Relaxed structures: TaTi3C2Ge2

A uniaxial stress strained TaTi3C2Ge2 along [001]. Positive strain is tensile. Indices refer to the conventional cell of the ordered crystal (Pmm2). The atoms and the rest of the lattice relaxed, so that the only stress is the imposed one.

TaTi3C2Ge2 (Pmm2), relaxed in LAK (VASP):
{"group": "Pmm2", "cell": {"a": 3.079, "b": 5.799, "c": 6.578}, "sites": [["C", "2h", 0.5, 0.253, 0.1373], ["Ge", "2g", 0, 0.2429, 0.6627], ["Ta", "1b", 0, 0.5, 0.0181], ["Ti", "1a", 0, 0, 0.0241], ["Ti", "1c", 0.5, 0, 0.3776], ["Ti", "1d", 0.5, 0.5, 0.3862]]}

TaTi3C2Ge2 (Pmm2), relaxed in r2SCAN-L (VASP):
{"group": "Pmm2", "cell": {"a": 3.052, "b": 5.766, "c": 6.519}, "sites": [["C", "2h", 0.5, 0.2523, 0.138], ["Ge", "2g", 0, 0.2409, 0.6634], ["Ta", "1b", 0, 0.5, 0.0161], ["Ti", "1a", 0, 0, 0.0233], ["Ti", "1c", 0.5, 0, 0.3764], ["Ti", "1d", 0.5, 0.5, 0.3874]]}

TaTi3C2Ge2 (Pmm2), -1.6% uniaxial strain along [001], relaxed in r2SCAN (VASP):
{"group": "Pmm2", "cell": {"a": 3.062, "b": 5.773, "c": 6.411}, "sites": [["C", "2h", 0.5, 0.2532, 0.1379], ["Ge", "2g", 0, 0.2408, 0.6621], ["Ta", "1b", 0, 0.5, 0.0152], ["Ti", "1a", 0, 0, 0.0222], ["Ti", "1c", 0.5, 0, 0.3781], ["Ti", "1d", 0.5, 0.5, 0.3904]]}

TaTi3C2Ge2 (Pmm2), -1.6% uniaxial strain along [001], relaxed in PBEsol (VASP):
{"group": "Pmm2", "cell": {"a": 3.023, "b": 5.735, "c": 6.378}, "sites": [["C", "2h", 0.5, 0.2523, 0.1382], ["Ge", "2g", 0, 0.2412, 0.6622], ["Ta", "1b", 0, 0.5, 0.0144], ["Ti", "1a", 0, 0, 0.0218], ["Ti", "1c", 0.5, 0, 0.3786], ["Ti", "1d", 0.5, 0.5, 0.3904]]}

TaTi3C2Ge2 (Pmm2), -0.8% uniaxial strain along [001], relaxed in r2SCAN (VASP):
{"group": "Pmm2", "cell": {"a": 3.055, "b": 5.764, "c": 6.463}, "sites": [["C", "2h", 0.5, 0.253, 0.1382], ["Ge", "2g", 0, 0.2414, 0.6625], ["Ta", "1b", 0, 0.5, 0.0158], ["Ti", "1a", 0, 0, 0.0226], ["Ti", "1c", 0.5, 0, 0.3775], ["Ti", "1d", 0.5, 0.5, 0.3887]]}

TaTi3C2Ge2 (Pmm2), -0.8% uniaxial strain along [001], relaxed in PBEsol (VASP):
{"group": "Pmm2", "cell": {"a": 3.017, "b": 5.726, "c": 6.43}, "sites": [["C", "2h", 0.5, 0.2521, 0.1385], ["Ge", "2g", 0, 0.2417, 0.6626], ["Ta", "1b", 0, 0.5, 0.0149], ["Ti", "1a", 0, 0, 0.0222], ["Ti", "1c", 0.5, 0, 0.3779], ["Ti", "1d", 0.5, 0.5, 0.3889]]}

TaTi3C2Ge2 (Pmm2), +0.8% uniaxial strain along [001], relaxed in r2SCAN (VASP):
{"group": "Pmm2", "cell": {"a": 3.044, "b": 5.748, "c": 6.567}, "sites": [["C", "2h", 0.5, 0.2526, 0.1387], ["Ge", "2g", 0, 0.2425, 0.6631], ["Ta", "1b", 0, 0.5, 0.0169], ["Ti", "1a", 0, 0, 0.0235], ["Ti", "1c", 0.5, 0, 0.3763], ["Ti", "1d", 0.5, 0.5, 0.3858]]}

TaTi3C2Ge2 (Pmm2), +0.8% uniaxial strain along [001], relaxed in PBEsol (VASP):
{"group": "Pmm2", "cell": {"a": 3.005, "b": 5.708, "c": 6.534}, "sites": [["C", "2h", 0.5, 0.2518, 0.1391], ["Ge", "2g", 0, 0.2428, 0.6631], ["Ta", "1b", 0, 0.5, 0.0158], ["Ti", "1a", 0, 0, 0.0231], ["Ti", "1c", 0.5, 0, 0.3767], ["Ti", "1d", 0.5, 0.5, 0.386]]}

TaTi3C2Ge2 (Pmm2), +1.6% uniaxial strain along [001], relaxed in r2SCAN (VASP):
{"group": "Pmm2", "cell": {"a": 3.038, "b": 5.74, "c": 6.619}, "sites": [["C", "2h", 0.5, 0.2525, 0.1389], ["Ge", "2g", 0, 0.2429, 0.6633], ["Ta", "1b", 0, 0.5, 0.0174], ["Ti", "1a", 0, 0, 0.0241], ["Ti", "1c", 0.5, 0, 0.3757], ["Ti", "1d", 0.5, 0.5, 0.3844]]}

TaTi3C2Ge2 (Pmm2), +1.6% uniaxial strain along [001], relaxed in PBEsol (VASP):
{"group": "Pmm2", "cell": {"a": 3.0, "b": 5.699, "c": 6.586}, "sites": [["C", "2h", 0.5, 0.2516, 0.1394], ["Ge", "2g", 0, 0.2432, 0.6633], ["Ta", "1b", 0, 0.5, 0.0162], ["Ti", "1a", 0, 0, 0.0235], ["Ti", "1c", 0.5, 0, 0.3762], ["Ti", "1d", 0.5, 0.5, 0.3846]]}

TaTi3C2Ge2 (Pmm2), +1.6% uniaxial strain along [001], relaxed in LAK (VASP):
{"group": "Pmm2", "cell": {"a": 3.069, "b": 5.785, "c": 6.681}, "sites": [["C", "2h", 0.5, 0.2525, 0.1379], ["Ge", "2g", 0, 0.2441, 0.6632], ["Ta", "1b", 0, 0.5, 0.0195], ["Ti", "1a", 0, 0, 0.025], ["Ti", "1c", 0.5, 0, 0.3766], ["Ti", "1d", 0.5, 0.5, 0.3826]]}

TaTi3C2Ge2 (Pmm2), +1.6% uniaxial strain along [001], relaxed in r2SCAN-L (VASP):
{"group": "Pmm2", "cell": {"a": 3.04, "b": 5.747, "c": 6.624}, "sites": [["C", "2h", 0.5, 0.2517, 0.139], ["Ge", "2g", 0, 0.2441, 0.663], ["Ta", "1b", 0, 0.5, 0.0176], ["Ti", "1a", 0, 0, 0.0242], ["Ti", "1c", 0.5, 0, 0.3761], ["Ti", "1d", 0.5, 0.5, 0.3842]]}

TaTi3C2Ge2 (Pmm2), +1.6% uniaxial strain along [001], other dimensions held, relaxed in r2SCAN (VASP):
{"group": "Pmm2", "cell": {"a": 3.049, "b": 5.756, "c": 6.619}, "sites": [["C", "2h", 0.5, 0.2526, 0.1389], ["Ge", "2g", 0, 0.2428, 0.6633], ["Ta", "1b", 0, 0.5, 0.0177], ["Ti", "1a", 0, 0, 0.0242], ["Ti", "1c", 0.5, 0, 0.3755], ["Ti", "1d", 0.5, 0.5, 0.3843]]}

TaTi3C2Ge2 (Pmm2), +1.6% uniaxial strain along [001], other dimensions held, relaxed in PBEsol (VASP):
{"group": "Pmm2", "cell": {"a": 3.011, "b": 5.717, "c": 6.586}, "sites": [["C", "2h", 0.5, 0.2518, 0.1393], ["Ge", "2g", 0, 0.2433, 0.6633], ["Ta", "1b", 0, 0.5, 0.0166], ["Ti", "1a", 0, 0, 0.0237], ["Ti", "1c", 0.5, 0, 0.376], ["Ti", "1d", 0.5, 0.5, 0.3845]]}
